Relaxed structures: Al6PAs2Sb3

One point defect at a time was put into Al6PAs2Sb3: Sb-on-Al antisite (site 4 of 6); Al-on-Sb antisite (site 1 of 3); Sb vacancy (site 2 of 3). The perfect cell has 48 atoms. Its lattice was held, and the atoms relaxed.

A neutral Sb-on-Al antisite (site 4 of 6) in Al6PAs2Sb3 (P3m1), 48-atom cell, relaxed in PBEsol:
{"group": "P3m1", "cell": {"a": 8.316, "c": 20.416}, "sites": [["Al", "1a", 0, 0, 0.939], ["Al", "1b", "1/3", "2/3", 0.1177], ["Al", "1b", "1/3", "2/3", 0.6349], ["Al", "1c", "2/3", "1/3", 0.2961], ["Al", "1c", "2/3", "1/3", 0.7856], ["Al", "3d", 0.0009, 0.5005, 0.9395], ["Al", "3d", 0.004, 0.502, 0.4753], ["Al", "3d", 0.1667, 0.3334, 0.7821], ["Al", "3d", 0.1693, 0.3387, 0.2959], ["Al", "3d", 0.3335, 0.1667, 0.1176], ["Al", "3d", 0.3371, 0.1685, 0.6366], ["As", "1a", 0, 0, 0.8186], ["As", "1b", "1/3", "2/3", 0.5138], ["As", "3d", 0.0015, 0.5008, 0.8194], ["As", "3d", 0.3671, 0.1835, 0.5163], ["P", "1c", "2/3", "1/3", 0.6705], ["P", "3d", 0.1665, 0.3329, 0.6656], ["Sb", "1a", 0, 0, 0.3403], ["Sb", "1a", 0, 0, 0.4816], ["Sb", "1b", "1/3", "2/3", 0.9888], ["Sb", "1c", "2/3", "1/3", 0.1666], ["Sb", "3d", 0.1667, 0.3334, 0.1665], ["Sb", "3d", 0.3332, 0.1666, 0.9882], ["Sb", "3d", 0.5006, 0.0012, 0.3459]]}

A neutral Al-on-Sb antisite (site 1 of 3) in Al6PAs2Sb3 (P3m1), 48-atom cell, relaxed in PBEsol:
{"group": "P3m1", "cell": {"a": 8.316, "c": 20.416}, "sites": [["Al", "1a", 0, 0, 0.1193], ["Al", "1a", 0, 0, 0.6335], ["Al", "1a", 0, 0, 0.997], ["Al", "1b", "1/3", "2/3", 0.2969], ["Al", "1b", "1/3", "2/3", 0.7813], ["Al", "1c", "2/3", "1/3", 0.4783], ["Al", "1c", "2/3", "1/3", 0.9403], ["Al", "3d", 0.0004, 0.5002, 0.6335], ["Al", "3d", 0.1584, 0.3169, 0.9373], ["Al", "3d", 0.1668, 0.3335, 0.4765], ["Al", "3d", 0.3338, 0.1669, 0.7816], ["Al", "3d", 0.3362, 0.1681, 0.2984], ["Al", "3d", 0.5009, 0.0018, 0.1185], ["As", "1a", 0, 0, 0.5129], ["As", "1c", "2/3", "1/3", 0.8196], ["As", "3d", 0.0006, 0.5003, 0.5132], ["As", "3d", 0.167, 0.3339, 0.8176], ["P", "1b", "1/3", "2/3", 0.6654], ["P", "3d", 0.3338, 0.1669, 0.6655], ["Sb", "1b", "1/3", "2/3", 0.1672], ["Sb", "1c", "2/3", "1/3", 0.3492], ["Sb", "3d", 0.0036, 0.5018, 0.9883], ["Sb", "3d", 0.1668, 0.3335, 0.3466], ["Sb", "3d", 0.3338, 0.1669, 0.1695]]}

A neutral Sb vacancy (site 2 of 3) in Al6PAs2Sb3 (P3m1), 48-atom cell, spin-polarized, relaxed in PBEsol:
{"group": "P3m1", "cell": {"a": 8.316, "c": 20.416}, "sites": [["Al", "1a", 0, 0, 0.4779], ["Al", "1a", 0, 0, 0.94], ["Al", "1b", "1/3", "2/3", 0.1292], ["Al", "1b", "1/3", "2/3", 0.6315], ["Al", "1c", "2/3", "1/3", 0.3006], ["Al", "1c", "2/3", "1/3", 0.7814], ["Al", "3d", 0.0036, 0.5018, 0.9411], ["Al", "3d", 0.004, 0.502, 0.4702], ["Al", "3d", 0.1367, 0.2733, 0.3052], ["Al", "3d", 0.1665, 0.333, 0.7816], ["Al", "3d", 0.3307, 0.1653, 0.6307], ["Al", "3d", 0.3323, 0.1662, 0.1199], ["As", "1a", 0, 0, 0.819], ["As", "1b", "1/3", "2/3", 0.5113], ["As", "3d", 0.0007, 0.5003, 0.8194], ["As", "3d", 0.3347, 0.1674, 0.5082], ["P", "1c", "2/3", "1/3", 0.6631], ["P", "3d", 0.1665, 0.3331, 0.6646], ["Sb", "1b", "1/3", "2/3", 0.9954], ["Sb", "1c", "2/3", "1/3", 0.1691], ["Sb", "3d", 0.011, 0.5055, 0.341], ["Sb", "3d", 0.1629, 0.3258, 0.1738], ["Sb", "3d", 0.3333, 0.1667, 0.9895]]}
